Relaxed structures: NiPS3

A uniaxial stress strained NiPS3 along [100]. Positive strain is tensile. Indices refer to the conventional cell of the ordered crystal (C2/m). The atoms and the rest of the lattice relaxed, so that the only stress is the imposed one.

NiPS3 (C2/m), -1% uniaxial strain along [100], spin-polarized, relaxed in PBE+D3(BJ) (VASP):
{"group": "C2/m", "cell": {"a": 5.691, "b": 9.987, "c": 6.445, "beta": 106.73}, "sites": [["Ni", "4g", 0, 0.3328, 0], ["P", "4i", 0.0582, 0, 0.1763], ["S", "4i", 0.2303, 0.5, 0.2443], ["S", "8j", 0.2463, 0.3266, 0.755]]}

NiPS3 (C2/m), -0.5% uniaxial strain along [100], spin-polarized, relaxed in PBE+D3(BJ) (VASP):
{"group": "C2/m", "cell": {"a": 5.72, "b": 9.973, "c": 6.444, "beta": 106.9}, "sites": [["Ni", "4g", 0, 0.3329, 0], ["P", "4i", 0.0586, 0, 0.1765], ["S", "4i", 0.2319, 0.5, 0.2442], ["S", "8j", 0.2459, 0.3265, 0.7552]]}

NiPS3 (C2/m), +0.5% uniaxial strain along [100], spin-polarized, relaxed in PBE+D3(BJ) (VASP):
{"group": "C2/m", "cell": {"a": 5.777, "b": 9.948, "c": 6.447, "beta": 107.21}, "sites": [["Ni", "4g", 0, 0.3331, 0], ["P", "4i", 0.0593, 0, 0.1766], ["S", "4i", 0.2351, 0.5, 0.2441], ["S", "8j", 0.2452, 0.3264, 0.7557]]}

NiPS3 (C2/m), +1% uniaxial strain along [100], other dimensions held, spin-polarized, relaxed in PBE+D3(BJ) (VASP):
{"group": "C2/m", "cell": {"a": 5.806, "b": 9.961, "c": 6.451, "beta": 107.22}, "sites": [["Ni", "4g", 0, 0.3331, 0], ["P", "4i", 0.0591, 0, 0.1765], ["S", "4i", 0.2358, 0.5, 0.2435], ["S", "8j", 0.246, 0.3265, 0.7563]]}
